Relaxed structures: TlVC2

Films of TlVC2 with (11-20) faces were cut to different thicknesses. Each has the bulk's composition, and bare surfaces. Indices refer to the conventional cell of the ordered crystal (R3m). The in-plane lattice was held at the bulk's, and all atoms relaxed.

The (11-20) surface of TlVC2 (R3m), 3.5 Å film, relaxed in PBE (Quantum ESPRESSO):
8
Lattice="5.9995 0.0007 0 -2.0115 5.6697 0 0 0 14.7384" pbc="T T F"
C -0.67 2.974 6.373
V 1.015 3.535 6.475
Tl 4.788 0.889 6.767
C 0.84 5.36 6.866
C 1.846 2.525 7.873
Tl 3.782 3.724 7.972
V 2.021 0.7 8.264
C 0.336 0.139 8.366

The (11-20) surface of TlVC2 (R3m), 5.2 Å film, relaxed in PBE (Quantum ESPRESSO):
12
Lattice="5.9995 0.0007 0 -2.0115 5.6697 0 0 0 16.4768" pbc="T T F"
Tl 4.951 0.504 6.031
C -0.295 2.76 6.428
V 1.103 3.864 6.64
C 0.263 5.499 6.759
C 0.116 0.07 8.238
V 1.726 0.876 8.238
C 1.765 3.002 8.238
Tl 4.281 3.403 8.238
C 0.263 5.499 9.718
V 1.103 3.864 9.836
C -0.295 2.76 10.049
Tl 4.951 0.504 10.446

The (11-20) surface of TlVC2 (R3m), 7.0 Å film, relaxed in PBE (Quantum ESPRESSO):
16
Lattice="5.9995 0.0007 0 -2.0115 5.6697 0 0 0 18.2153" pbc="T T F"
Tl 5.695 0.41 5.737
C 0.778 2.324 6.763
V 1.08 4.053 6.936
C -0.633 4.868 7.366
Tl 3.75 2.306 7.528
C -1.378 5.586 8.207
C 1.652 3.974 8.682
V 1.002 1.996 8.799
V -0.003 4.831 9.417
C 2.658 1.139 9.533
C -0.373 2.752 10.008
Tl 2.744 5.141 10.687
C 0.373 2.033 10.849
V 2.086 1.218 11.279
C -0.228 5.159 11.453
Tl 4.689 3.245 12.478
